Trigonal Mg2Mn3S2Te3 from first principles

Mg2Mn3S2Te3 was built from Mg2Zn3S2Te3 (R3m; itself made from ZnTe by substitution) by replacing Zn by Mn.

Method
VASP relaxed the cell in r2SCAN, with PBE PAW potentials (Mg, S, Mn_pv, Te), a 500 eV cutoff, Gaussian smearing of 0.02 eV. That geometry also served for G0W0@r2SCAN (VASP). A copy was also relaxed with PBEsol (VASP).

Computing times, on virtual CPUs of a shared Intel Xeon server
Method | k-points | One run
r2SCAN (VASP) | 7×7×7 | 10 min on 16 CPUs
PBEsol (VASP) | 7×7×7 | 4.9 min on 12 CPUs
HSE06 (VASP) | 4×4×4 | 43 min on 16 CPUs
G0W0@r2SCAN (VASP) | 3×3×3 | 96 min on 16 CPUs
One run is the wall time to compute the 10-atom cell from scratch, at fixed geometry with those k-points, plus any analysis of its bands, orbitals and charges, which differs between methods.

The G0W0@r2SCAN gap is rough, as its basis and k-mesh aren't fully converged. Spin-orbit coupling is left out of the properties listed below, though the crystal holds Te. The formation energy's elemental references include antiferromagnetic fcc Mn and the S8 molecule. The spins were started parallel, and another order may lie lower.

Structure
data_Mg2Mn3S2Te3
_symmetry_space_group_name_H-M 'R3m'
_symmetry_Int_Tables_number 160
_cell_length_a 4.302
_cell_length_b 4.302
_cell_length_c 53.014
_cell_angle_alpha 90
_cell_angle_beta 90
_cell_angle_gamma 120
loop_
_atom_site_label
_atom_site_fract_x
_atom_site_fract_y
_atom_site_fract_z
Mg1 0 0 0.9
Mg2 0 0 0.697
S1 0 0 0.1493
S2 0 0 0.3519
Mn1 0 0 0.3066
Mn2 0 0 0.4937
Mn3 0 0 0.1037
Te1 0 0 0.9526
Te2 0 0 0.5456
Te3 0 0 0.7497

Stability
At 0 K, the machine-learned potential MACE-MPA-0 finds no imaginary vibration in a supercell of 40 atoms.

Properties
Band gap (eV): r2SCAN gives 0.73, G0W0@r2SCAN gives 1.58, PBEsol gives 0.00
Formation energy (eV/atom): r2SCAN gives −0.919, PBEsol gives −0.422
Spin moment per atom (μB): r2SCAN gives 1.50, PBEsol gives 1.48
Volume per atom (Å³): r2SCAN gives 28.32, PBEsol gives 27.20

In r2SCAN the valence edge is mainly Te p and Mn d; the conduction edge is mainly Mn d.